Relaxed structures: TiNb2TaC4

One point defect at a time was put into TiNb2TaC4: Nb-on-Ti antisite; Nb vacancy (site 1 of 2); Ta-on-Nb antisite (site 2 of 2). The perfect cell has 32 atoms. Its lattice was held, and the atoms relaxed.

TiNb2TaC4 (P2/m), relaxed in r2SCAN+rVV10:
{"group": "P2/m", "cell": {"a": 5.426, "b": 3.134, "c": 5.438, "beta": 109.47}, "sites": [["C", "2m", 0.2466, 0, 0.7443], ["C", "2n", 0.2499, 0.5, 0.2549], ["Nb", "1a", 0, 0, 0], ["Nb", "1e", 0.5, 0.5, 0], ["Ta", "1g", 0.5, 0, 0.5], ["Ti", "1f", 0, 0.5, 0.5]]}

A neutral Nb-on-Ti antisite in TiNb2TaC4 (P2/m), 32-atom cell, relaxed in PBEsol:
{"group": "C2/m", "cell": {"a": 10.797, "b": 12.476, "c": 6.24, "beta": 125.19}, "sites": [["C", "4i", 0.2473, 0, 0.7454], ["C", "4i", 0.2495, 0, 0.2516], ["C", "8j", 0.0009, 0.125, 0.2563], ["C", "8j", 0.001, 0.3734, 0.2535], ["C", "8j", 0.247, 0.2502, 0.745], ["Nb", "2a", 0, 0, 0], ["Nb", "2b", 0, 0.5, 0], ["Nb", "2d", 0, 0.5, 0.5], ["Nb", "4g", 0, 0.2503, 0], ["Nb", "8j", 0.249, 0.1254, 0.9983], ["Ta", "8j", 0.2488, 0.1254, 0.4998], ["Ti", "2c", 0, 0, 0.5], ["Ti", "4h", 0, 0.2496, 0.5]]}

A neutral Nb-on-Ti antisite in TiNb2TaC4 (P2/m), 32-atom cell, relaxed in r2SCAN+rVV10:
{"group": "C2/m", "cell": {"a": 10.853, "b": 12.536, "c": 6.273, "beta": 125.18}, "sites": [["C", "4i", 0.2474, 0, 0.7449], ["C", "4i", 0.2494, 0, 0.2521], ["C", "8j", 0.0012, 0.125, 0.2563], ["C", "8j", 0.0013, 0.3735, 0.2537], ["C", "8j", 0.247, 0.2502, 0.7445], ["Nb", "2a", 0, 0, 0], ["Nb", "2b", 0, 0.5, 0], ["Nb", "2d", 0, 0.5, 0.5], ["Nb", "4g", 0, 0.2507, 0], ["Nb", "8j", 0.2488, 0.1254, 0.9981], ["Ta", "8j", 0.2486, 0.1254, 0.4997], ["Ti", "2c", 0, 0, 0.5], ["Ti", "4h", 0, 0.2497, 0.5]]}

A neutral Nb vacancy (site 1 of 2) in TiNb2TaC4 (P2/m), 32-atom cell, relaxed in r2SCAN:
{"group": "C2/m", "cell": {"a": 10.87, "b": 12.556, "c": 6.283, "beta": 125.17}, "sites": [["C", "4i", 0.2449, 0.5, 0.7439], ["C", "4i", 0.2483, 0, 0.7436], ["C", "8j", 0.0015, 0.1285, 0.2579], ["C", "8j", 0.002, 0.3755, 0.2528], ["C", "8j", 0.249, 0.2506, 0.7452], ["Nb", "2b", 0, 0.5, 0], ["Nb", "4g", 0, 0.247, 0], ["Nb", "8j", 0.241, 0.1224, 0.9956], ["Ta", "2c", 0, 0, 0.5], ["Ta", "2d", 0, 0.5, 0.5], ["Ta", "4h", 0, 0.2564, 0.5], ["Ti", "8j", 0.2426, 0.1233, 0.4911]]}

A neutral Nb vacancy (site 1 of 2) in TiNb2TaC4 (P2/m), 32-atom cell, relaxed in PBEsol:
{"group": "C2/m", "cell": {"a": 10.797, "b": 12.476, "c": 6.24, "beta": 125.19}, "sites": [["C", "4i", 0.2463, 0.5, 0.7444], ["C", "4i", 0.2488, 0, 0.744], ["C", "8j", 0.0017, 0.1274, 0.2563], ["C", "8j", 0.0021, 0.3753, 0.2527], ["C", "8j", 0.2491, 0.2504, 0.7449], ["Nb", "2b", 0, 0.5, 0], ["Nb", "4g", 0, 0.2474, 0], ["Nb", "8j", 0.2426, 0.1228, 0.9965], ["Ta", "2c", 0, 0, 0.5], ["Ta", "2d", 0, 0.5, 0.5], ["Ta", "4h", 0, 0.2552, 0.5], ["Ti", "8j", 0.244, 0.1236, 0.4926]]}

A neutral Nb vacancy (site 1 of 2) in TiNb2TaC4 (P2/m), 32-atom cell, relaxed in r2SCAN+rVV10:
{"group": "C2/m", "cell": {"a": 10.853, "b": 12.536, "c": 6.273, "beta": 125.18}, "sites": [["C", "4i", 0.2453, 0.5, 0.744], ["C", "4i", 0.2484, 0, 0.7437], ["C", "8j", 0.0016, 0.1282, 0.2575], ["C", "8j", 0.002, 0.3754, 0.2529], ["C", "8j", 0.249, 0.2505, 0.7451], ["Nb", "2b", 0, 0.5, 0], ["Nb", "4g", 0, 0.247, 0], ["Nb", "8j", 0.2412, 0.1225, 0.9958], ["Ta", "2c", 0, 0, 0.5], ["Ta", "2d", 0, 0.5, 0.5], ["Ta", "4h", 0, 0.2562, 0.5], ["Ti", "8j", 0.2428, 0.1233, 0.4913]]}

A neutral Ta-on-Nb antisite (site 2 of 2) in TiNb2TaC4 (P2/m), 32-atom cell, relaxed in r2SCAN:
{"group": "C2/m", "cell": {"a": 10.87, "b": 12.556, "c": 6.283, "beta": 125.17}, "sites": [["C", "4i", 0.2475, 0, 0.745], ["C", "4i", 0.2495, 0.5, 0.7471], ["C", "8j", 0.0012, 0.1239, 0.254], ["C", "8j", 0.0012, 0.375, 0.256], ["C", "8j", 0.2472, 0.2499, 0.7447], ["Nb", "2b", 0, 0.5, 0], ["Nb", "4g", 0, 0.2502, 0], ["Nb", "8j", 0.2488, 0.3745, 0.9991], ["Ta", "2a", 0, 0, 0], ["Ta", "8j", 0.2489, 0.3746, 0.4988], ["Ti", "2c", 0, 0, 0.5], ["Ti", "2d", 0, 0.5, 0.5], ["Ti", "4h", 0, 0.2497, 0.5]]}

A neutral Ta-on-Nb antisite (site 2 of 2) in TiNb2TaC4 (P2/m), 32-atom cell, relaxed in PBEsol:
{"group": "C2/m", "cell": {"a": 10.797, "b": 12.476, "c": 6.24, "beta": 125.19}, "sites": [["C", "4i", 0.2474, 0, 0.7455], ["C", "4i", 0.2489, 0.5, 0.747], ["C", "8j", 0.0009, 0.1242, 0.2544], ["C", "8j", 0.0009, 0.375, 0.256], ["C", "8j", 0.2471, 0.2499, 0.7453], ["Nb", "2b", 0, 0.5, 0], ["Nb", "4g", 0, 0.2503, 0], ["Nb", "8j", 0.2491, 0.3746, 0.9994], ["Ta", "2a", 0, 0, 0], ["Ta", "8j", 0.2492, 0.3747, 0.4991], ["Ti", "2c", 0, 0, 0.5], ["Ti", "2d", 0, 0.5, 0.5], ["Ti", "4h", 0, 0.2497, 0.5]]}

A neutral Ta-on-Nb antisite (site 2 of 2) in TiNb2TaC4 (P2/m), 32-atom cell, relaxed in r2SCAN+rVV10:
{"group": "C2/m", "cell": {"a": 10.853, "b": 12.536, "c": 6.273, "beta": 125.18}, "sites": [["C", "4i", 0.2475, 0, 0.745], ["C", "4i", 0.2494, 0.5, 0.747], ["C", "8j", 0.0011, 0.1239, 0.2541], ["C", "8j", 0.0012, 0.375, 0.2561], ["C", "8j", 0.2471, 0.2499, 0.7447], ["Nb", "2b", 0, 0.5, 0], ["Nb", "4g", 0, 0.2502, 0], ["Nb", "8j", 0.2488, 0.3745, 0.9991], ["Ta", "2a", 0, 0, 0], ["Ta", "8j", 0.249, 0.3746, 0.4988], ["Ti", "2c", 0, 0, 0.5], ["Ti", "2d", 0, 0.5, 0.5], ["Ti", "4h", 0, 0.2497, 0.5]]}
